Relaxed structures: InGaP2

In strained InGaP2, one Ga atom in 8 was replaced by Si, Sn or Pb. All runs used one cell of 32 atoms, in which the atoms and the lattice normal to the strained plane relaxed.

InGaP2 (Pmn21), under -2.25% of biaxial strain in the (001) plane, relaxed in PBE:
{"group": "Pmn2_1", "cell": {"a": 3.953, "b": 7.944, "c": 5.848}, "sites": [["Ga", "2a", 0, 0.6164, 0.9978], ["In", "2a", 0, 0.1344, 0], ["P", "2a", 0, 0.389, 0.7315], ["P", "2a", 0, 0.8623, 0.7707]]}

Si substituting for Ga in InGaP2 (Pmn21), under -2.25% of biaxial strain in the (001) plane, 1 in 8, relaxed in PBE:
32
Lattice="-7.9059 0.001 -5.847 7.9059 0.001 -5.847 0 -7.9428 -5.8457" pbc="T T T"
In -1.958 -6.876 -14.626
In 1.958 -6.876 -14.626
P 0 -3.07 -13.252
P -3.941 -6.852 -13.043
P 3.941 -6.852 -13.043
P 0 -6.848 -13.028
Ga -3.959 -4.896 -11.731
Ga 0 -4.888 -11.699
Ga 3.959 -4.896 -11.731
In 0 -1.054 -11.664
P -5.996 -4.85 -10.398
P 5.996 -4.85 -10.398
P -1.99 -4.854 -10.348
P 1.99 -4.854 -10.348
P -1.976 -1.109 -10.09
P 1.976 -1.109 -10.09
In -1.986 -6.852 -8.763
In 1.986 -6.852 -8.763
Ga -1.997 -3.076 -8.771
Ga 1.997 -3.076 -8.771
Ga -5.96 -3.037 -8.793
Ga 5.96 -3.037 -8.793
P -3.976 -3.096 -7.432
P 0 -3.149 -7.366
P 3.976 -3.096 -7.432
P 0 -6.778 -7.134
Si 0 -4.893 -5.867
In -3.958 -1.075 -5.846
In 0 -1.066 -5.829
In 3.958 -1.075 -5.846
P -1.976 -1.079 -4.254
P 1.976 -1.079 -4.254

Sn substituting for Ga in InGaP2 (Pmn21), under -2.25% of biaxial strain in the (001) plane, 1 in 8, relaxed in PBE:
32
Lattice="-7.9059 0.0064 -5.9488 7.9059 0.0064 -5.9488 0 -7.9374 -5.9402" pbc="T T T"
In -1.995 -6.897 -14.822
In 1.995 -6.897 -14.822
P 0 -3.088 -13.496
P 0 -6.827 -13.253
P -3.973 -6.84 -13.242
P 3.973 -6.84 -13.242
Ga -3.907 -4.879 -11.919
Ga 0 -4.879 -11.908
Ga 3.907 -4.879 -11.919
In 0 -1.095 -11.881
P -1.96 -4.843 -10.523
P 1.96 -4.843 -10.523
P -5.781 -4.856 -10.41
P 5.781 -4.856 -10.41
P -1.987 -1.072 -10.302
P 1.987 -1.072 -10.302
In -2.01 -6.874 -8.956
In 2.01 -6.874 -8.956
Ga -2.006 -3.023 -8.976
Ga 2.006 -3.023 -8.976
Ga -5.91 -3.014 -8.898
Ga 5.91 -3.014 -8.898
P 0 -2.957 -7.651
P -3.938 -3.07 -7.531
P 3.938 -3.07 -7.531
P 0 -6.957 -7.401
Sn 0 -4.877 -5.937
In -3.949 -1.057 -5.945
In 3.949 -1.057 -5.945
In 0 -1.028 -5.932
P -1.982 -1.106 -4.346
P 1.982 -1.106 -4.346

Pb substituting for Ga in InGaP2 (Pmn21), under -2.25% of biaxial strain in the (001) plane, 1 in 8, relaxed in PBE:
32
Lattice="-7.9059 0.0031 -5.9682 7.9059 0.0031 -5.9682 0 -7.9408 -5.9641" pbc="T T T"
In -2.01 -6.914 -14.856
In 2.01 -6.914 -14.856
P 0 -3.111 -13.55
P -3.988 -6.844 -13.278
P 0 -6.832 -13.302
P 3.988 -6.844 -13.278
Ga -3.893 -4.881 -11.951
Ga 0 -4.889 -11.955
Ga 3.893 -4.881 -11.951
In 0 -1.115 -11.94
P -1.946 -4.846 -10.562
P 1.946 -4.846 -10.562
P -5.686 -4.865 -10.379
P 5.686 -4.865 -10.379
P -1.989 -1.065 -10.353
P 1.989 -1.065 -10.353
In -2.014 -6.892 -9.004
In 2.014 -6.892 -9.004
Ga -2.001 -3.011 -9.021
Ga 2.001 -3.011 -9.021
Ga -5.886 -3.019 -8.913
Ga 5.886 -3.019 -8.913
P 0 -2.89 -7.736
P 0 -7.034 -7.495
P -3.92 -3.063 -7.544
P 3.92 -3.063 -7.544
In -3.945 -1.055 -5.966
In 3.945 -1.055 -5.966
In 0 -1.031 -5.961
Pb 0 -4.887 -5.942
P -1.984 -1.121 -4.37
P 1.984 -1.121 -4.37
